Relaxed structures: NbReSi

Films of NbReSi with (10-10) faces were cut to different thicknesses. Each has the bulk's composition, and bare surfaces. Indices refer to the conventional cell of the ordered crystal (P-62m). The in-plane lattice was held at the bulk's, and all atoms relaxed.

NbReSi (P-62m), relaxed in PBE (VASP):
{"group": "P-62m", "cell": {"a": 6.866, "c": 3.316}, "sites": [["Nb", "3g", 0, 0.598, 0.5], ["Re", "3f", 0, 0.2584, 0], ["Si", "1b", 0, 0, 0.5], ["Si", "2c", "1/3", "2/3", 0]]}

The (10-10) surface of NbReSi (P-62m), 5.9 Å film, relaxed in PBE (VASP):
9
Lattice="6.8659 0 0 0 3.3156 0 0 0 17.7806" pbc="T T F"
Nb 4.813 1.658 6.715
Si 0.088 0 6.767
Re 2.574 0 7.355
Re 5.214 0 8.89
Nb 0.57 1.658 8.89
Si 3.298 1.658 8.89
Re 2.574 0 10.426
Si 0.088 0 11.014
Nb 4.813 1.658 11.066

The (10-10) surface of NbReSi (P-62m), 11.9 Å film, relaxed in PBE (VASP):
18
Lattice="6.8659 0 0 0 3.3156 0 0 0 23.7263" pbc="T T F"
Si 0.111 0 6.719
Nb 4.864 1.658 6.719
Re 2.537 0 7.397
Nb 0.619 1.658 8.835
Re 5.193 0 8.862
Si 3.355 1.658 8.878
Re 2.545 0 10.452
Si 0.005 0 10.851
Nb 4.801 1.658 11.267
Nb 1.368 1.658 12.46
Si 3.438 0 12.876
Re 5.978 0 13.274
Si 6.788 1.658 14.848
Re 1.76 0 14.864
Nb 4.052 1.658 14.891
Re 5.97 0 16.329
Si 3.544 0 17.007
Nb 1.431 1.658 17.007

The (10-10) surface of NbReSi (P-62m), 17.8 Å film, relaxed in PBE (VASP):
27
Lattice="6.8659 0 0 0 3.3156 0 0 0 29.672" pbc="T T F"
Si 0.119 0 6.726
Nb 4.872 1.658 6.721
Re 2.55 0 7.397
Nb 0.627 1.658 8.839
Re 5.199 0 8.871
Si 3.364 1.658 8.876
Re 2.546 0 10.449
Si 0.003 0 10.859
Nb 4.793 1.658 11.266
Nb 1.38 1.658 12.45
Si 3.43 0 12.86
Re 5.972 0 13.302
Re 1.752 0 14.836
Nb 4.085 1.658 14.836
Si 6.844 1.658 14.836
Re 5.972 0 16.37
Si 3.43 0 16.812
Nb 1.38 1.658 17.222
Nb 4.793 1.658 18.406
Si 0.003 0 18.813
Re 2.546 0 19.223
Re 5.199 0 20.801
Nb 0.627 1.658 20.833
Si 3.364 1.658 20.796
Re 2.55 0 22.275
Si 0.119 0 22.946
Nb 4.872 1.658 22.951
